Computed properties of Pb3Sn2Se2Te3 (R3m)

The starting structure is that of PbTe (Fm-3m), with 2/5 of the Te replaced by Se and 2/5 of the Pb replaced by Sn in one ordered arrangement.

Our DFT code relaxed the cell in r2SCAN, with our DFT code's soft PAW datasets, plane waves to 500 eV, Gaussian smearing of 0.02 eV. A copy was also relaxed with PBEsol (our DFT code) and the machine-learned potential PET-OMat-S.

Computing times, on virtual CPUs of a shared AMD EPYC server
Method | k-points | One run
r2SCAN (our DFT code) | 7×7×7 | 1.7 min on 2 CPUs
r2SCAN (VASP) | 7×7×7 | not given
PBEsol (our DFT code) | 7×7×7 | 2.8 min on 1 CPU
TM (VASP) | 7×7×7 | not given
HSE06 (VASP) | 3×3×3 | not given
PET-OMat-S | n/a | under 1 s on 1 CPU
One run is the wall time to compute the 10-atom cell from scratch, at fixed geometry with those k-points, plus any analysis of its bands, orbitals and charges, which differs between methods. Semilocal runs correct the energies, forces and stresses of HSE06 (VASP) for a coarse k-mesh, and a single run's time leaves them out.

The crystal is trigonal (R3m). Its primitive cell in extended XYZ format, in Å:
10
Lattice="4.4738 0 0 -2.2369 -3.8745 0 0 2.583 -18.2548" pbc="T T T"
Se 0 -2.583 -3.744
Se 2.237 1.291 -14.62
Sn 0 0 -5.339
Sn 0 -2.583 -9.058
Te 0 0 -0.051
Te 2.237 -1.291 -7.218
Te 0 0 -10.92
Pb 2.237 -1.291 -1.99
Pb 2.237 -1.291 -12.88
Pb 0 0 -16.327

The polar vibrations of monochalcogenides of Ge, Sn or Pb are sensitive to the pseudopotential, the basis and, with a narrow gap or none, the k-mesh. Under one functional, two programs can differ on them by tens of cm⁻¹, and even on whether the cell is stable, so a difference between methods needn't come from the functional. At 0 K, PBEsol finds no imaginary vibration at the zone centre.

Formation energy (eV/atom): r2SCAN gives −0.469, PBEsol gives −0.401, PET-OMat-S gives −0.423
Bulk modulus (GPa): PET-OMat-S gives 33

mBJ in the program VASP has no result, as it failed a test of convergence.